Relaxed structures: GaAl2Sb3

One point defect at a time was put into GaAl2Sb3: Al vacancy (site 3 of 4); Sb-on-Al antisite (site 4 of 4); Ga vacancy (site 2 of 2). The perfect cell has 36 atoms. Its lattice was held, and the atoms relaxed.

A neutral Al vacancy (site 3 of 4) in GaAl2Sb3 (P3m1), 36-atom cell, relaxed in r2SCAN (VASP):
{"group": "P31m", "cell": {"a": 7.529, "c": 21.507}, "sites": [["Al", "1a", 0, 0, 0.0001], ["Al", "2b", "1/3", "2/3", 0.0028], ["Al", "2b", "1/3", "2/3", 0.3311], ["Al", "3c", 0, 0.3299, 0.1718], ["Al", "3c", 0, 0.3344, 0.833], ["Ga", "1a", 0, 0, 0.6665], ["Ga", "2b", "1/3", "2/3", 0.6645], ["Ga", "3c", 0, 0.3247, 0.4972], ["Sb", "1a", 0, 0, 0.1248], ["Sb", "1a", 0, 0, 0.4463], ["Sb", "1a", 0, 0, 0.791], ["Sb", "2b", "1/3", "2/3", 0.1286], ["Sb", "2b", "1/3", "2/3", 0.4574], ["Sb", "2b", "1/3", "2/3", 0.7895], ["Sb", "3c", 0, 0.3012, 0.2967], ["Sb", "3c", 0, 0.3313, 0.6226], ["Sb", "3c", 0, 0.3349, 0.9585]]}

A neutral Al vacancy (site 3 of 4) in GaAl2Sb3 (P3m1), 36-atom cell, relaxed in PBEsol (VASP):
{"group": "P31m", "cell": {"a": 7.508, "c": 21.433}, "sites": [["Al", "1a", 0, 0, 0], ["Al", "2b", "1/3", "2/3", 0.6701], ["Al", "2b", "1/3", "2/3", 0.9957], ["Al", "3c", 0, 0.6646, 0.167], ["Al", "3c", 0, 0.6718, 0.8262], ["Ga", "1a", 0, 0, 0.3335], ["Ga", "2b", "1/3", "2/3", 0.3368], ["Ga", "3c", 0, 0.6782, 0.5042], ["Sb", "1a", 0, 0, 0.2088], ["Sb", "1a", 0, 0, 0.5592], ["Sb", "1a", 0, 0, 0.8751], ["Sb", "2b", "1/3", "2/3", 0.2115], ["Sb", "2b", "1/3", "2/3", 0.5434], ["Sb", "2b", "1/3", "2/3", 0.8694], ["Sb", "3c", 0, 0.6641, 0.041], ["Sb", "3c", 0, 0.6698, 0.3785], ["Sb", "3c", 0, 0.71, 0.7009]]}

A neutral Sb-on-Al antisite (site 4 of 4) in GaAl2Sb3 (P3m1), 36-atom cell, spin-polarized, relaxed in r2SCAN (VASP):
{"group": "P31m", "cell": {"a": 7.529, "c": 21.507}, "sites": [["Al", "1a", 0, 0, 0.1661], ["Al", "2b", "1/3", "2/3", 0.1703], ["Al", "2b", "1/3", "2/3", 0.8336], ["Al", "3c", 0, 0.661, 0.0032], ["Al", "3c", 0, 0.6691, 0.3344], ["Ga", "1a", 0, 0, 0.5022], ["Ga", "2b", "1/3", "2/3", 0.4979], ["Ga", "3c", 0, 0.6615, 0.6618], ["Sb", "1a", 0, 0, 0.2907], ["Sb", "1a", 0, 0, 0.6263], ["Sb", "1a", 0, 0, 0.8331], ["Sb", "1a", 0, 0, 0.9721], ["Sb", "2b", "1/3", "2/3", 0.2941], ["Sb", "2b", "1/3", "2/3", 0.6211], ["Sb", "2b", "1/3", "2/3", 0.9581], ["Sb", "3c", 0, 0.6376, 0.7846], ["Sb", "3c", 0, 0.6628, 0.1273], ["Sb", "3c", 0, 0.669, 0.4587]]}

A neutral Sb-on-Al antisite (site 4 of 4) in GaAl2Sb3 (P3m1), 36-atom cell, spin-polarized, relaxed in PBEsol (VASP):
{"group": "P31m", "cell": {"a": 7.508, "c": 21.433}, "sites": [["Al", "1a", 0, 0, 0.8347], ["Al", "2b", "1/3", "2/3", 0.1665], ["Al", "2b", "1/3", "2/3", 0.8294], ["Al", "3c", 0, 0.3303, 0.6655], ["Al", "3c", 0, 0.3397, 0.9969], ["Ga", "1a", 0, 0, 0.4978], ["Ga", "2b", "1/3", "2/3", 0.502], ["Ga", "3c", 0, 0.3378, 0.3385], ["Sb", "1a", 0, 0, 0.0278], ["Sb", "1a", 0, 0, 0.1665], ["Sb", "1a", 0, 0, 0.3738], ["Sb", "1a", 0, 0, 0.7099], ["Sb", "2b", "1/3", "2/3", 0.042], ["Sb", "2b", "1/3", "2/3", 0.3787], ["Sb", "2b", "1/3", "2/3", 0.7056], ["Sb", "3c", 0, 0.3309, 0.541], ["Sb", "3c", 0, 0.3377, 0.8727], ["Sb", "3c", 0, 0.3608, 0.2156]]}

A neutral Ga vacancy (site 2 of 2) in GaAl2Sb3 (P3m1), 36-atom cell, relaxed in r2SCAN (VASP):
{"group": "P31m", "cell": {"a": 7.529, "c": 21.507}, "sites": [["Al", "1a", 0, 0, 0.3343], ["Al", "1a", 0, 0, 0.9994], ["Al", "2b", "1/3", "2/3", 0.3372], ["Al", "2b", "1/3", "2/3", 0.9975], ["Al", "3c", 0, 0.3256, 0.8287], ["Al", "3c", 0, 0.3345, 0.1672], ["Ga", "2b", "1/3", "2/3", 0.6636], ["Ga", "3c", 0, 0.3298, 0.506], ["Sb", "1a", 0, 0, 0.125], ["Sb", "1a", 0, 0, 0.4593], ["Sb", "1a", 0, 0, 0.7788], ["Sb", "2b", "1/3", "2/3", 0.1235], ["Sb", "2b", "1/3", "2/3", 0.4634], ["Sb", "2b", "1/3", "2/3", 0.7887], ["Sb", "3c", 0, 0.3006, 0.63], ["Sb", "3c", 0, 0.3313, 0.9552], ["Sb", "3c", 0, 0.335, 0.2929]]}

A neutral Ga vacancy (site 2 of 2) in GaAl2Sb3 (P3m1), 36-atom cell, relaxed in PBEsol (VASP):
{"group": "P31m", "cell": {"a": 7.508, "c": 21.433}, "sites": [["Al", "1a", 0, 0, 0.0002], ["Al", "1a", 0, 0, 0.6656], ["Al", "2b", "1/3", "2/3", 0.0033], ["Al", "2b", "1/3", "2/3", 0.6614], ["Al", "3c", 0, 0.6647, 0.8325], ["Al", "3c", 0, 0.6782, 0.1724], ["Ga", "2b", "1/3", "2/3", 0.3379], ["Ga", "3c", 0, 0.6712, 0.4924], ["Sb", "1a", 0, 0, 0.2272], ["Sb", "1a", 0, 0, 0.5405], ["Sb", "1a", 0, 0, 0.8744], ["Sb", "2b", "1/3", "2/3", 0.2121], ["Sb", "2b", "1/3", "2/3", 0.5351], ["Sb", "2b", "1/3", "2/3", 0.877], ["Sb", "3c", 0, 0.6642, 0.7066], ["Sb", "3c", 0, 0.6695, 0.0457], ["Sb", "3c", 0, 0.7093, 0.3683]]}
